Relaxed structures from a DFT study of interstitial P in HfSiO4 (I41/amd)

They can include metastable forms and reference structures, such as a clean host or a free molecule. Learned potentials proposed many of the starting structures, and made any amorphous part.

A periodic cell (Hf16O64PSi16, charge -3), relaxed in r2SCAN:
97
Lattice="6.5812 -6.5812 5.9708 6.5812 6.5812 5.9708 -6.5812 -6.5812 5.9708" pbc="T T T"
P 1.28 0.302 1.218
O -1.205 -1.62 2.628
O 1.186 -2.052 2.691
Si -0.002 -1.737 3.725
Hf 3.295 1.664 3.723
O 3.231 -2.785 4.065
O 3.17 -0.398 4.159
O 0.067 -0.488 4.772
O -0.077 -2.909 4.86
Si 3.26 -1.645 5.205
Hf 0.075 -4.976 5.282
O 4.476 -4.535 5.353
O -4.378 -4.553 5.455
O -2.064 -5.017 5.643
O 4.514 1.604 5.641
O 2.213 -5.032 5.683
O 2.086 1.631 5.681
O 2.074 -1.719 6.32
O 4.501 -1.621 6.259
Si -3.351 -5.03 6.736
Si 3.642 -5.035 6.718
Hf -0.005 -1.675 6.701
Hf 6.585 -1.673 6.706
Si 3.309 1.605 6.735
Hf 6.538 4.849 6.687
O 5.349 -5.697 7.034
O 0.031 -3.751 7.14
O 6.613 0.39 7.141
O 6.543 2.787 7.109
O 0.04 -6.179 7.181
O 6.595 -3.62 7.195
O 3.139 -6.195 7.843
O 3.448 -3.775 7.793
O -3.333 -3.744 7.805
O 3.318 0.373 7.791
O 3.317 2.831 7.798
O -2.735 -6.087 7.928
Hf -3.385 -8.163 8.182
Hf 3.277 -8.222 8.211
Si 6.52 -4.964 8.185
Si 0.019 -4.946 8.242
Hf 3.301 -1.707 8.196
Si 6.593 1.603 8.226
O -1.237 -8.281 8.625
O 1.205 -8.271 8.625
O -1.223 -1.692 8.582
O 1.211 -1.692 8.639
O 5.36 -1.602 8.627
O 7.803 -1.626 8.667
O 1.241 -4.917 9.311
O 5.382 1.611 9.297
O 7.798 1.618 9.317
O 5.391 -4.956 9.404
O -1.147 -4.832 9.369
O 7.747 -4.694 9.434
Si -0.019 -8.256 9.694
Hf 3.316 -4.971 9.688
Si -0.034 -1.667 9.689
Si 6.565 -1.641 9.717
Hf 3.31 1.658 9.736
Hf 9.888 1.695 9.686
O 3.401 -9.389 10.042
O 3.275 -7.008 10.143
O 3.369 -2.898 10.052
O 9.888 -2.855 10.114
O 3.213 -0.467 10.149
O 9.907 -0.431 10.121
O -0.01 -7.012 10.746
O 0.022 -9.442 10.787
O -0.047 -2.877 10.776
O 6.492 -2.824 10.827
O -0.122 -0.455 10.751
O 6.579 -0.429 10.804
Si 3.298 -8.246 11.189
Hf 0.019 -4.949 11.198
Hf 6.605 -4.93 11.174
Si 3.277 -1.73 11.173
Si 9.839 -1.646 11.192
Hf -0.013 -11.537 11.267
O 4.517 -4.966 11.636
O 2.082 -4.944 11.611
O 2.067 -2.025 12.191
O 2.077 -8.242 12.261
O 4.506 -8.243 12.273
O 8.612 -1.677 12.253
O 11.032 -1.693 12.289
O 4.471 -1.63 12.271
Si 3.296 -4.952 12.697
Hf 6.54 -1.671 12.706
O 6.623 -6.204 13.068
O 6.603 -3.75 13.096
O 3.254 -6.193 13.744
O 3.327 -3.742 13.775
Hf 3.272 -8.257 14.175
Si 6.607 -4.989 14.157
O 5.362 -5.023 15.164
O 7.823 -4.999 15.218

A periodic cell (Hf16O64PSi16, charge -1), relaxed in r2SCAN:
97
Lattice="6.5812 -6.5812 5.9708 6.5812 6.5812 5.9708 -6.5812 -6.5812 5.9708" pbc="T T T"
O -1.226 -1.622 2.64
O 1.159 -1.987 2.676
Si -0.022 -1.696 3.736
Hf 3.276 1.609 3.655
O 3.322 -2.908 4.189
O 3.296 -0.474 4.17
O 0.05 -0.422 4.751
O -0.088 -2.865 4.862
Hf -0.028 -4.929 5.238
Si 3.286 -1.674 5.247
O -4.488 -4.59 5.45
O -2.102 -4.931 5.575
O 2.071 -4.937 5.634
O 4.483 1.585 5.641
O 4.525 -4.98 5.655
O 2.033 1.599 5.667
O 2.059 -1.675 6.316
O 4.501 -1.654 6.327
Si -3.332 -4.88 6.653
Si 3.29 -4.949 6.712
Hf -0.018 -1.641 6.718
Hf 6.574 -1.636 6.718
Si 3.266 1.611 6.709
Hf 6.582 4.831 6.729
O -0.028 -3.711 7.14
O 6.54 -3.71 7.103
O 6.59 0.399 7.143
O 6.487 2.804 7.106
O 0.023 -6.137 7.152
O 6.66 -6.146 7.245
P -4.456 -6.269 7.68
O 3.268 -6.163 7.789
O -3.229 -3.664 7.761
O 3.281 -3.726 7.778
O 3.277 0.409 7.811
O 3.283 2.847 7.775
O -2.588 -6.072 7.912
Hf -3.263 -8.303 8.236
Hf 3.291 -8.229 8.203
Si -0.015 -4.914 8.231
Hf 3.278 -1.654 8.224
Si 6.567 1.616 8.215
Si 6.565 -4.82 8.278
O -1.186 -8.293 8.614
O 1.23 -8.226 8.631
O 1.199 -1.658 8.64
O 7.779 -1.657 8.648
O -1.224 -1.591 8.641
O 5.354 -1.623 8.628
O 5.304 -4.953 9.28
O 1.225 -4.927 9.285
O 5.357 1.628 9.286
O 7.785 1.644 9.289
O -1.159 -4.805 9.378
O 7.651 -4.523 9.455
Si 0.009 -8.225 9.697
Hf 3.266 -4.94 9.704
Si -0.013 -1.622 9.727
Si 6.554 -1.627 9.724
Hf 9.856 1.618 9.709
Hf 3.277 1.672 9.681
O 3.363 -9.391 10.057
O 3.265 -6.99 10.12
O 3.352 -2.871 10.062
O 9.879 -2.874 10.113
O 9.854 -0.442 10.132
O 3.205 -0.436 10.165
O -0.032 -9.431 10.776
O -0.014 -7.006 10.769
O -0.073 -2.847 10.791
O 0.046 -0.416 10.831
O 6.575 -0.399 10.79
O 6.451 -2.791 10.855
Hf 0.022 -11.477 11.154
Si 3.289 -8.216 11.184
Hf -0.033 -4.929 11.194
Hf 6.553 -4.898 11.21
Si 3.245 -1.703 11.195
Si 9.859 -1.672 11.197
O 2.045 -4.943 11.62
O 4.475 -4.948 11.614
O 2.006 -2.023 12.176
O 2.059 -8.238 12.253
O 4.5 -8.19 12.269
O 8.634 -1.668 12.267
O 4.448 -1.645 12.292
O 11.08 -1.649 12.276
Si 3.263 -4.963 12.693
Hf 6.545 -1.63 12.698
O 6.536 -6.163 13.089
O 6.55 -3.723 13.101
O 3.256 -6.183 13.768
O 3.315 -3.78 13.804
Hf 3.28 -8.242 14.19
Si 6.548 -4.949 14.162
O 7.775 -4.954 15.212
O 5.357 -4.958 15.271

A periodic cell (Hf16O64PSi16, charge +1), relaxed in r2SCAN:
97
Lattice="6.5812 -6.5812 5.9708 6.5812 6.5812 5.9708 -6.5812 -6.5812 5.9708" pbc="T T T"
P 1.303 0.365 1.248
O -1.198 -1.657 2.646
O 1.246 -1.697 2.682
Si 0.004 -1.636 3.74
Hf 3.297 1.69 3.826
O 3.301 -2.851 4.128
O 3.277 -0.409 4.126
O -0.012 -2.847 4.822
O 0.032 -0.398 4.796
Hf 0.009 -4.908 5.22
Si 3.292 -1.625 5.209
O -2.127 -4.885 5.57
O 2.03 -4.937 5.642
O 4.409 -4.849 5.555
O 4.533 1.65 5.648
O 2.107 1.633 5.689
O -4.643 -5.145 5.939
O 2.083 -1.646 6.296
O 4.514 -1.625 6.284
Si 3.254 -4.929 6.705
Hf 0.01 -1.62 6.711
Hf 6.588 -1.61 6.724
Si 3.329 1.641 6.736
Hf 6.582 4.866 6.657
Si -3.175 -4.875 6.757
O 6.1 -6.026 7.006
O -0.04 -6.121 7.124
O -0.029 -3.699 7.13
O 6.553 -3.652 7.123
O 6.607 0.435 7.125
O 6.595 2.847 7.103
O -3.229 -6.175 7.756
O 3.3 -6.15 7.775
O -3.245 -3.702 7.824
O 3.297 -3.723 7.778
O 3.327 0.424 7.815
O 3.315 2.855 7.813
Hf -3.239 -8.346 8.202
Hf 3.308 -8.22 8.202
Si -0.002 -4.912 8.213
Hf 3.307 -1.671 8.198
Si 6.594 1.649 8.194
Si 6.653 -4.805 8.278
O -1.202 -8.218 8.626
O 1.236 -8.191 8.618
O 1.237 -1.65 8.615
O -1.205 -1.597 8.614
O 5.375 -1.596 8.619
O 7.81 -1.631 8.649
O -1.218 -4.927 9.294
O 1.23 -4.924 9.274
O 5.406 -4.915 9.321
O 5.373 1.654 9.264
O 7.795 1.676 9.284
O 7.793 -4.6 9.487
Hf 3.335 1.612 9.626
Si 0.023 -8.192 9.692
Hf 3.331 -4.952 9.687
Si 0.016 -1.618 9.684
Si 6.579 -1.607 9.714
Hf 9.834 1.644 9.68
O 3.395 -2.882 10.049
O 3.317 -7.042 10.099
O 9.912 -2.835 10.126
O 9.884 -0.408 10.127
O 3.238 -9.499 10.153
O 3.257 -0.438 10.168
O 0.011 -9.414 10.764
O 0.015 -6.988 10.776
O -0.02 -2.851 10.75
O 6.524 -2.787 10.836
O 0.031 -0.402 10.77
O 6.585 -0.374 10.775
Hf -0.189 -11.429 11.122
Si 3.292 -8.246 11.196
Hf 0.035 -4.928 11.18
Hf 6.597 -4.88 11.225
Si 3.334 -1.723 11.182
Si 9.878 -1.627 11.203
O 2.098 -4.954 11.586
O 4.523 -4.95 11.614
O 2.154 -1.999 12.244
O 2.079 -8.233 12.281
O 4.514 -8.229 12.27
O 11.084 -1.668 12.281
O 4.533 -1.636 12.284
O 8.658 -1.627 12.273
Si 3.303 -4.965 12.673
Hf 6.594 -1.614 12.683
O 6.626 -6.137 13.12
O 6.621 -3.696 13.125
O 3.273 -6.169 13.763
O 3.344 -3.778 13.789
Hf 3.299 -8.199 14.19
Si 6.622 -4.921 14.189
O 5.366 -4.922 15.236
O 7.809 -4.913 15.318

A periodic cell (Hf16O64PSi16, charge +3), relaxed in r2SCAN:
97
Lattice="6.5812 -6.5812 5.9708 6.5812 6.5812 5.9708 -6.5812 -6.5812 5.9708" pbc="T T T"
O -1.225 -1.654 2.599
O 1.204 -1.65 2.615
Si -0.011 -1.688 3.687
Hf 3.42 1.401 3.889
O 3.226 -2.928 4.109
O 3.351 -0.555 4.175
O -0.002 -2.901 4.779
O 0.014 -0.501 4.796
Si 3.282 -1.78 5.241
Hf 0.028 -4.934 5.267
O 4.479 -4.981 5.417
O -4.586 -5.005 5.602
O 2.111 -4.976 5.65
O -2.134 -4.849 5.728
O 2.112 1.524 5.712
O 4.542 1.595 5.688
O 4.503 -1.797 6.311
O 2.07 -1.673 6.302
Si -3.414 -4.965 6.729
Si 3.415 -4.944 6.707
Hf 0.029 -1.688 6.676
Hf 6.536 -1.569 6.668
Hf 6.559 4.907 6.697
Si 3.318 1.596 6.781
O 6.511 -6.071 7.076
O 0.028 -3.73 7.122
O 6.611 0.426 7.137
O 6.583 2.849 7.146
O -0.03 -6.155 7.174
O 6.776 -3.66 7.641
O 3.267 -6.206 7.761
O -3.248 -6.145 7.833
P 5.67 -4.929 7.763
O 3.147 -3.733 7.809
O 3.336 0.381 7.84
O 3.317 2.831 7.821
Hf -3.317 -8.269 8.189
Hf 3.276 -8.259 8.192
Si 0.001 -4.922 8.221
Hf 3.246 -1.676 8.231
Si 6.569 1.639 8.235
O -1.229 -1.753 8.617
O 1.197 -1.654 8.605
O 7.83 -1.699 8.607
O 5.355 -1.512 8.582
O -1.226 -8.301 8.656
O 1.191 -8.272 8.664
Si 7.988 -3.469 8.898
O 5.416 -5.126 9.289
O 1.188 -4.978 9.323
O -1.225 -4.857 9.288
O 5.37 1.606 9.336
O 7.784 1.567 9.307
O 7.993 -5.018 9.405
Si -0.021 -8.287 9.75
Hf 3.227 -4.964 9.688
Si 0 -1.712 9.685
Si 6.506 -1.55 9.677
Hf 3.308 1.627 9.723
Hf 9.843 1.619 9.676
O 9.535 -2.953 10.036
O 9.861 -0.515 10.043
O 3.259 -9.46 10.108
O 3.287 -7.024 10.089
O 3.316 -2.875 10.108
O 3.292 -0.439 10.142
O 6.827 -3.054 10.259
O -0.03 -0.483 10.74
O -0.066 -7.033 10.79
O 0.031 -2.896 10.791
O -0.002 -9.485 10.871
O 6.556 -0.509 10.865
Hf -0.008 -11.618 10.951
Hf 6.631 -5.079 11.145
Si 3.265 -8.235 11.164
Hf 0.038 -4.932 11.216
Si 3.299 -1.663 11.201
Si 9.773 -1.706 11.155
O 4.537 -4.925 11.547
O 2.093 -4.945 11.588
O 11.042 -1.765 12.172
O 4.497 -8.251 12.25
O 2.055 -8.171 12.255
O 4.539 -1.707 12.262
O 8.59 -1.685 12.268
O 2.073 -1.641 12.273
Si 3.333 -4.898 12.634
Hf 6.567 -1.606 12.818
O 6.609 -3.725 12.944
O 6.564 -6.194 13.044
O 3.324 -6.124 13.712
O 3.279 -3.717 13.732
O 2.844 -10.256 13.769
Hf 3.409 -8.086 14.079
Si 6.595 -4.926 14.051
O 5.38 -4.923 15.128
O 7.794 -4.942 15.165

A periodic cell (Hf16O64PSi16, charge +5), relaxed in r2SCAN:
97
Lattice="6.5812 -6.5812 5.9708 6.5812 6.5812 5.9708 -6.5812 -6.5812 5.9708" pbc="T T T"
O 1.221 -1.714 2.625
O -1.217 -1.638 2.58
Si -0.01 -1.688 3.681
Hf 3.394 1.36 3.877
O 3.331 -2.998 4.134
O 3.315 -0.594 4.154
O -0.005 -2.9 4.776
O -0.009 -0.477 4.773
Si 3.286 -1.813 5.236
Hf -0.028 -4.929 5.254
O 2.291 -4.985 5.525
O -4.509 -4.98 5.575
O -2.089 -4.837 5.736
O 2.079 1.519 5.715
O 4.511 1.582 5.659
O 4.494 -1.795 6.318
O 2.063 -1.702 6.288
O 4.897 -4.81 6.436
Hf 6.525 -1.553 6.646
Si -3.366 -4.95 6.74
Hf 0.026 -1.686 6.676
Hf 6.567 4.852 6.691
Si 3.211 -4.945 6.823
Si 3.3 1.597 6.764
O -0.003 -6.142 7.142
O 6.737 -6.123 7.124
O 0.074 -3.739 7.101
O 6.589 0.423 7.118
O 6.549 2.833 7.122
O 6.774 -3.679 7.586
P 5.918 -4.993 7.687
O 3.148 -6.209 7.799
O -3.253 -6.15 7.823
O 3.331 0.391 7.833
O 3.319 2.83 7.806
O 3.091 -3.736 7.868
Hf -3.309 -8.265 8.166
Hf 3.269 -8.276 8.195
Si -0.025 -4.923 8.21
Hf 3.234 -1.648 8.238
Si 6.543 1.631 8.207
O -1.23 -8.288 8.642
O -1.236 -1.768 8.61
O 7.814 -1.71 8.6
O 1.184 -1.614 8.606
O 5.343 -1.516 8.564
O 1.186 -8.286 8.655
O 5.28 -5.101 9.036
Si 8.022 -3.43 8.96
O 1.144 -4.981 9.331
O -1.265 -4.859 9.257
O 5.372 1.606 9.335
O 7.77 1.574 9.267
O 7.947 -5.004 9.4
Hf 9.779 1.619 9.533
Si -0.026 -8.292 9.737
Hf 3.168 -4.963 9.701
Si -0.014 -1.693 9.687
Si 6.48 -1.546 9.669
Hf 3.334 1.633 9.686
O 9.49 -2.936 10.029
O 9.904 -0.475 10.038
O 3.265 -9.466 10.093
O 3.291 -7.027 10.088
O 3.307 -2.863 10.104
O 3.292 -0.421 10.137
O 6.788 -3.061 10.25
O -0.079 -7.04 10.779
O 0.022 -2.888 10.783
O -0.063 -0.461 10.755
O 6.558 -0.492 10.845
Hf 0.16 -11.609 10.944
O -0.003 -9.498 10.858
Si 9.766 -1.679 11.148
Si 3.263 -8.242 11.155
Hf 6.627 -5.074 11.172
Hf 0.004 -4.936 11.193
Si 3.297 -1.653 11.193
O 4.529 -4.922 11.475
O 2.069 -4.94 11.578
O 4.495 -8.273 12.244
O 2.053 -8.183 12.248
O 11.033 -1.735 12.171
O 4.536 -1.693 12.255
O 8.578 -1.68 12.254
O 2.072 -1.643 12.268
Si 3.336 -4.9 12.577
Hf 6.564 -1.605 12.812
O 6.542 -3.737 12.976
O 6.49 -6.187 13.063
O 3.338 -6.123 13.664
O 3.292 -3.733 13.701
O 2.843 -10.26 13.776
Hf 3.418 -8.095 14.052
Si 6.525 -4.931 14.088
O 7.785 -4.948 15.146
O 5.355 -4.94 15.263

A periodic cell (Hf16O64PSi16, charge -2, atomic moments summing to 0.8 μB), relaxed in r2SCAN:
97
Lattice="6.5812 -6.5812 5.9708 6.5812 6.5812 5.9708 -6.5812 -6.5812 5.9708" pbc="T T T"
P 1.636 0.182 1.523
O -1.187 -1.608 2.646
O 1.206 -2.12 2.746
Si 0.011 -1.728 3.744
Hf 3.326 1.668 3.752
O 3.325 -2.851 4.154
O 3.235 -0.419 4.176
O 0.091 -0.458 4.772
O -0.123 -2.882 4.888
Si 3.286 -1.645 5.236
Hf -0.068 -4.944 5.259
O 4.42 -4.826 5.546
O -4.489 -4.603 5.458
O -2.143 -4.983 5.629
O 2.017 -4.927 5.657
O 2.074 1.628 5.702
O 4.504 1.614 5.652
O 2.071 -1.687 6.316
O 4.506 -1.624 6.311
Si -3.409 -4.983 6.726
Si 3.272 -4.924 6.691
Hf 6.587 -1.667 6.725
Hf -0.008 -1.65 6.716
Si 3.301 1.627 6.746
Hf 6.606 4.927 6.714
O 6.03 -6.023 6.981
O 6.62 -3.698 7.145
O 6.593 0.404 7.149
O 6.505 2.814 7.105
O 0.005 -6.146 7.17
O -0.036 -3.719 7.158
O 3.279 -6.149 7.766
O -3.337 -3.705 7.794
O 3.318 -3.722 7.781
O 3.305 0.409 7.821
O 3.309 2.86 7.802
O -2.73 -6.034 7.946
Hf -3.315 -8.239 8.229
Hf 3.319 -8.218 8.203
Si 6.69 -4.968 8.22
Si 0.008 -4.923 8.246
Hf 3.296 -1.654 8.22
Si 6.567 1.632 8.217
O -1.201 -8.243 8.625
O 1.235 -8.229 8.638
O 1.217 -1.684 8.62
O -1.217 -1.62 8.628
O 5.369 -1.618 8.626
O 7.799 -1.637 8.661
O 5.425 -4.984 9.307
O 1.265 -4.928 9.28
O 5.354 1.635 9.301
O 7.778 1.63 9.298
O -1.138 -4.823 9.393
O 7.766 -4.566 9.486
Si 0.006 -8.216 9.702
Hf 3.35 -4.948 9.679
Si 0.005 -1.643 9.703
Si 6.568 -1.632 9.724
Hf 3.265 1.671 9.731
Hf 9.845 1.661 9.693
O 3.38 -9.387 10.064
O 3.298 -6.993 10.114
O 3.406 -2.886 10.051
O 9.915 -2.844 10.125
O 9.864 -0.416 10.133
O 3.205 -0.462 10.164
O -0.037 -9.424 10.782
O 0.005 -6.997 10.776
O -0.033 -2.849 10.783
O 6.477 -2.799 10.85
O 0.06 -0.419 10.764
O 6.569 -0.408 10.797
Hf -0.046 -11.491 11.181
Si 3.3 -8.217 11.186
Hf 0.021 -4.92 11.216
Hf 6.6 -4.905 11.179
Si 3.28 -1.731 11.193
Si 9.866 -1.636 11.205
O 2.088 -4.95 11.609
O 4.512 -4.95 11.606
O 2.081 -2.101 12.194
O 2.07 -8.222 12.252
O 4.499 -8.202 12.284
O 8.635 -1.654 12.268
O 11.072 -1.659 12.284
O 4.475 -1.614 12.293
Si 3.3 -4.954 12.691
Hf 6.55 -1.636 12.708
O 6.563 -6.17 13.087
O 6.56 -3.72 13.104
O 3.271 -6.18 13.76
O 3.358 -3.77 13.802
Hf 3.282 -8.251 14.183
Si 6.566 -4.952 14.162
O 7.794 -4.95 15.204
O 5.364 -4.967 15.255

A periodic cell (Hf16O64PSi16, atomic moments summing to 0.7 μB), relaxed in r2SCAN:
97
Lattice="6.5812 -6.5812 5.9708 6.5812 6.5812 5.9708 -6.5812 -6.5812 5.9708" pbc="T T T"
O -1.239 -1.64 2.645
O 1.148 -1.991 2.673
Si -0.031 -1.714 3.738
Hf 3.352 1.676 3.759
O 3.317 -2.886 4.185
O 3.275 -0.442 4.154
O 0.038 -0.439 4.754
O -0.086 -2.878 4.869
Hf -0.027 -4.942 5.242
Si 3.279 -1.648 5.243
O -4.492 -4.609 5.463
O 4.519 -4.972 5.649
O -2.101 -4.895 5.585
O 2.069 -4.934 5.636
O 2.061 1.631 5.646
O 4.489 1.616 5.646
O 2.056 -1.659 6.312
O 4.497 -1.629 6.317
Si 3.288 -4.937 6.713
Si -3.327 -4.825 6.659
Hf -0.019 -1.653 6.724
Hf 6.572 -1.643 6.714
Si 3.27 1.63 6.725
Hf 6.543 4.815 6.733
O 0.004 -6.148 7.149
O 6.527 -3.721 7.102
O 6.593 0.397 7.138
O 6.498 2.793 7.105
O 6.648 -6.172 7.244
O -0.023 -3.718 7.151
P -4.474 -6.294 7.627
O 3.277 -6.149 7.795
O -3.24 -3.667 7.808
O 3.285 -3.715 7.78
O 3.276 0.42 7.806
O 3.284 2.864 7.783
O -2.672 -6.083 7.861
Hf 3.278 -8.212 8.218
Si -0.006 -4.928 8.227
Hf 3.275 -1.647 8.22
Si 6.571 1.606 8.219
Hf -3.261 -8.332 8.255
Si 6.528 -4.843 8.254
O -1.195 -8.286 8.619
O 1.221 -8.225 8.629
O 1.201 -1.652 8.641
O 7.782 -1.666 8.638
O -1.227 -1.603 8.646
O 5.353 -1.637 8.626
O 1.224 -4.936 9.289
O 5.312 -4.931 9.295
O 5.357 1.622 9.287
O 7.785 1.633 9.295
O -1.164 -4.849 9.37
O 7.72 -4.722 9.367
Si 0.005 -8.226 9.698
Hf 3.264 -4.934 9.705
Si -0.011 -1.626 9.726
Si 6.56 -1.644 9.714
Hf 9.852 1.625 9.713
Hf 3.279 1.68 9.685
O 3.346 -9.387 10.064
O 3.265 -6.981 10.126
O 3.321 -2.867 10.076
O 9.878 -2.858 10.138
O 9.848 -0.432 10.127
O 3.236 -0.421 10.16
O -0.032 -9.433 10.775
O -0.014 -7.008 10.773
O -0.057 -2.858 10.792
O 6.521 -2.842 10.813
O 0.024 -0.42 10.828
O 6.562 -0.425 10.792
Hf 0.008 -11.48 11.137
Si 3.286 -8.21 11.188
Hf 0.001 -4.943 11.197
Hf 6.561 -4.934 11.205
Si 3.264 -1.685 11.188
Si 9.85 -1.642 11.209
O 2.058 -4.926 11.62
O 4.49 -4.948 11.616
O 2.012 -1.882 12.202
O 2.059 -8.24 12.259
O 4.496 -8.196 12.276
O 4.463 -1.674 12.286
O 8.631 -1.648 12.277
O 11.072 -1.636 12.282
Si 3.277 -4.961 12.692
Hf 6.551 -1.645 12.693
O 6.55 -6.163 13.078
O 6.561 -3.729 13.091
O 3.261 -6.175 13.768
O 3.302 -3.775 13.799
Hf 3.28 -8.221 14.186
Si 6.552 -4.951 14.157
O 7.773 -4.956 15.216
O 5.353 -4.953 15.26

A periodic cell (Hf16O64PSi16, charge +2, atomic moments summing to 0.7 μB), relaxed in r2SCAN:
97
Lattice="6.5812 -6.5812 5.9708 6.5812 6.5812 5.9708 -6.5812 -6.5812 5.9708" pbc="T T T"
O -1.2 -1.668 2.635
O 1.234 -1.757 2.673
Si 0.003 -1.65 3.736
Hf 3.318 1.672 3.784
O 3.324 -2.865 4.144
O 3.264 -0.424 4.105
O -0.016 -2.85 4.827
O 0.002 -0.397 4.778
Hf 0.018 -4.91 5.222
Si 3.284 -1.625 5.21
O -2.12 -4.846 5.532
O 2.048 -4.936 5.636
O 4.45 -4.912 5.605
O 2.089 1.644 5.619
O 4.515 1.641 5.628
O -4.639 -5.153 6.036
O 2.071 -1.641 6.292
O 4.507 -1.606 6.283
Si 3.252 -4.931 6.719
Hf 0.001 -1.625 6.721
Hf 6.583 -1.569 6.707
Si 3.296 1.644 6.7
Hf 6.56 4.784 6.683
Si -3.101 -4.874 6.766
O -0.03 -6.122 7.12
O -0.03 -3.698 7.135
O 6.497 -3.594 7.107
O 6.61 0.438 7.116
O 6.591 2.819 7.096
P -5.173 -6.301 7.167
O 6.325 -5.939 7.194
O -3.048 -6.173 7.736
O 3.304 -6.142 7.797
O -3.221 -3.701 7.829
O 3.277 -3.709 7.77
O 3.295 0.437 7.792
O 3.302 2.856 7.783
Hf -3.221 -8.347 8.212
Hf 3.298 -8.214 8.207
Si -0.009 -4.915 8.207
Hf 3.294 -1.659 8.194
Si 6.605 1.632 8.2
Si 6.458 -4.651 8.306
O -1.194 -8.236 8.616
O 1.237 -8.185 8.611
O -1.209 -1.581 8.636
O 1.226 -1.62 8.636
O 5.367 -1.594 8.628
O 7.803 -1.624 8.627
O -1.211 -4.92 9.305
O 1.209 -4.923 9.28
O 7.747 -4.771 9.293
O 5.381 1.646 9.252
O 7.8 1.664 9.288
O 5.299 -4.798 9.371
Hf 3.353 1.627 9.593
Si 0.025 -8.193 9.681
Hf 3.257 -4.943 9.717
Si 0.009 -1.595 9.711
Si 6.587 -1.607 9.707
Hf 9.838 1.629 9.696
O 3.35 -2.869 10.046
O 3.237 -9.488 10.131
O 3.311 -7.034 10.108
O 9.884 -2.854 10.129
O 9.88 -0.416 10.125
O 3.271 -0.416 10.177
O 0.016 -9.414 10.752
O 0.011 -6.989 10.766
O -0.019 -2.848 10.763
O 6.594 -2.822 10.797
O 0.011 -0.399 10.838
O 6.586 -0.388 10.779
Hf -0.169 -11.409 11.111
Si 3.292 -8.248 11.194
Hf 0.013 -4.939 11.167
Hf 6.574 -4.906 11.238
Si 3.346 -1.712 11.176
Si 9.879 -1.635 11.198
O 4.516 -4.954 11.641
O 2.082 -4.944 11.601
O 2.161 -1.961 12.247
O 2.076 -8.24 12.274
O 4.507 -8.23 12.277
O 4.557 -1.689 12.263
O 8.672 -1.621 12.279
O 11.097 -1.646 12.275
Si 3.292 -4.966 12.688
Hf 6.608 -1.621 12.674
O 6.625 -6.133 13.113
O 6.631 -3.705 13.119
O 3.262 -6.169 13.773
O 3.33 -3.781 13.804
Hf 3.296 -8.201 14.195
Si 6.629 -4.923 14.191
O 5.375 -4.922 15.247
O 7.806 -4.92 15.336

A periodic cell (Hf16O64PSi16, charge +4, atomic moments summing to 0.7 μB), relaxed in r2SCAN:
97
Lattice="6.5812 -6.5812 5.9708 6.5812 6.5812 5.9708 -6.5812 -6.5812 5.9708" pbc="T T T"
O -1.222 -1.655 2.594
O 1.203 -1.656 2.608
Si -0.01 -1.686 3.686
Hf 3.421 1.381 3.888
O 3.24 -2.946 4.12
O 3.331 -0.568 4.168
O -0.009 -2.898 4.776
O 0.022 -0.493 4.793
Si 3.287 -1.788 5.242
Hf -0.035 -4.932 5.252
O -4.605 -5.003 5.61
O 2.055 -4.991 5.621
O 4.506 -4.942 5.559
O -2.155 -4.842 5.723
O 2.113 1.521 5.712
O 4.54 1.586 5.684
O 4.512 -1.765 6.303
O 2.078 -1.705 6.309
Si -3.43 -4.958 6.733
Si 3.286 -4.972 6.675
Hf 0.031 -1.692 6.675
Hf 6.539 -1.546 6.654
Hf 6.558 4.859 6.689
Si 3.32 1.593 6.779
O 6.522 -6.08 7.089
O 0.015 -3.732 7.112
O 6.61 0.43 7.126
O 6.577 2.839 7.136
O -0.049 -6.153 7.165
O 3.326 -6.199 7.747
O 6.769 -3.665 7.65
O -3.258 -6.141 7.833
P 5.838 -4.95 7.844
O 3.292 -3.766 7.789
O 3.329 0.381 7.841
O 3.313 2.827 7.821
Hf -3.317 -8.271 8.18
Hf 3.278 -8.273 8.189
Si -0.013 -4.922 8.213
Hf 3.257 -1.666 8.226
Si 6.568 1.635 8.23
O -1.225 -1.747 8.614
O 1.204 -1.665 8.604
O 7.831 -1.698 8.61
O 5.36 -1.509 8.571
O -1.228 -8.301 8.654
O 1.192 -8.265 8.655
Si 8.034 -3.432 8.955
O 5.406 -5.134 9.287
O 1.198 -4.966 9.29
O -1.227 -4.862 9.292
O 5.363 1.607 9.328
O 7.786 1.57 9.293
O 7.981 -5.003 9.406
Si -0.018 -8.285 9.742
Hf 3.219 -4.966 9.69
Si 0.004 -1.707 9.685
Si 6.499 -1.543 9.676
Hf 3.295 1.627 9.719
Hf 9.838 1.623 9.673
O 9.521 -2.949 10.041
O 3.255 -9.459 10.104
O 3.29 -7.022 10.078
O 3.316 -2.876 10.093
O 9.879 -0.501 10.055
O 3.291 -0.438 10.138
O 6.824 -3.047 10.267
O -0.035 -0.482 10.75
O -0.058 -7.026 10.778
O 0.032 -2.9 10.783
Hf -0.009 -11.61 10.945
O 0.001 -9.479 10.869
O 6.544 -0.501 10.861
Si 3.265 -8.232 11.158
Hf 6.642 -5.077 11.179
Hf 0.035 -4.934 11.204
Si 3.296 -1.667 11.194
Si 9.775 -1.699 11.159
O 4.535 -4.925 11.54
O 2.091 -4.941 11.58
O 4.497 -8.245 12.245
O 11.044 -1.784 12.171
O 2.059 -8.162 12.253
O 2.069 -1.65 12.266
O 4.533 -1.712 12.259
O 8.591 -1.67 12.269
Si 3.331 -4.895 12.629
Hf 6.562 -1.602 12.815
O 6.597 -3.729 12.954
O 6.557 -6.194 13.054
O 3.324 -6.115 13.715
O 3.277 -3.722 13.738
O 2.834 -10.248 13.773
Hf 3.42 -8.074 14.067
Si 6.579 -4.927 14.062
O 5.367 -4.93 15.154
O 7.781 -4.94 15.169
